Computed properties of ZnIn2 (Fm-3m)

ZnIn2 was built from PtIn2 (Fm-3m) by replacing Pt by Zn.

We optimised the atoms and lattice with plane-wave PBEsol in our DFT code, keeping the symmetry. For comparison we relaxed it with the machine-learned potential PET-OMat-S.

Computing times, on virtual CPUs of a shared Intel Xeon (Granite Rapids) server
Method | k-points | One run
PBEsol (our DFT code) | 11×11×11 | 12 s on 1 CPU
r2SCAN (our DFT code) | 11×11×11 | 12 s on 1 CPU
PET-OMat-S | n/a | under 1 s on 1 CPU
One run is the wall time to compute the 3-atom cell from scratch, at fixed geometry with those k-points, plus any analysis of its bands, orbitals and charges, which differs between methods.

The plasma energy is the unscreened one, from the bands' slopes on the Fermi surface, which was sampled on a fine grid of its own, and not on the k-mesh. It is not the plasmon's energy, which is shifted by transitions between bands. Among metals that have been measured, Drude fits to optical data mostly come within 10% of such values for simple and noble metals. They are up to about 40% lower for transition metals and their compounds, and lower still for strongly correlated ones. The resistivity is only the part that phonons cause in a perfect, ordered crystal, by the Boltzmann equation with harmonic phonons and no thermal expansion. ABINIT's is scaled to our DFT code's plasma energy. In tests, half of 39 compounds measured 1.2 to 2 times PBEsol's, in part from their defects. A third measured more, carbides often several times as much, and a few somewhat less.

data_ZnIn2
_symmetry_space_group_name_H-M 'Fm-3m'
_symmetry_Int_Tables_number 225
_cell_length_a 6.504
_cell_length_b 6.504
_cell_length_c 6.504
_cell_angle_alpha 90
_cell_angle_beta 90
_cell_angle_gamma 90
loop_
_atom_site_label
_atom_site_fract_x
_atom_site_fract_y
_atom_site_fract_z
In1 0.25 0.25 0.25
Zn1 0 0 0

Property | Method and value
Formation energy (eV/atom) | PBEsol gives 0.044, PET-OMat-S gives 0.035
Volume per atom (Å³) | PBEsol gives 22.93, PET-OMat-S gives 24.73
Resistivity from phonons at 300 K (mean over directions), in μΩ cm | PBEsol gives 8.00
Drude plasma energy (mean over directions), in eV | PBEsol gives 8.63

It has no band gap in PBEsol, and the states at the Fermi level are mainly In p and In s. In ABINIT, PBEsol gives a resistivity from phonons at 300 K (mean over directions) of 8.76 μΩ cm.

At 0 K, PBEsol finds no imaginary vibration in a supercell of 81 atoms. In PBEsol it is unstable against its elements.